Relaxed structures: FeCo7

In FeCo7, every Fe atom was replaced by Mn or Cu. Each began in the structure of FeCo7, and the atoms and the lattice relaxed within its symmetry.

FeCo7 (P4/mmm), spin-polarized, relaxed in PBEsol (SIESTA):
{"group": "P4/mmm", "cell": {"a": 2.453, "c": 13.993}, "sites": [["Co", "1c", 0.5, 0.5, 0], ["Co", "2g", 0, 0, 0.1235], ["Co", "2g", 0, 0, 0.3698], ["Co", "2h", 0.5, 0.5, 0.2488], ["Fe", "1d", 0.5, 0.5, 0.5]]}

CuCo7 (P4/mmm), spin-polarized, relaxed in PBE (GPAW):
{"group": "P4/mmm", "cell": {"a": 2.499, "c": 14.218}, "sites": [["Co", "1c", 0.5, 0.5, 0], ["Co", "2g", 0, 0, 0.1235], ["Co", "2g", 0, 0, 0.3687], ["Co", "2h", 0.5, 0.5, 0.2478], ["Cu", "1d", 0.5, 0.5, 0.5]]}

CuCo7 (P4/mmm), spin-polarized, relaxed in PBEsol (SIESTA):
{"group": "P4/mmm", "cell": {"a": 2.451, "c": 13.993}, "sites": [["Co", "1c", 0.5, 0.5, 0], ["Co", "2g", 0, 0, 0.1236], ["Co", "2g", 0, 0, 0.3691], ["Co", "2h", 0.5, 0.5, 0.2485], ["Cu", "1d", 0.5, 0.5, 0.5]]}
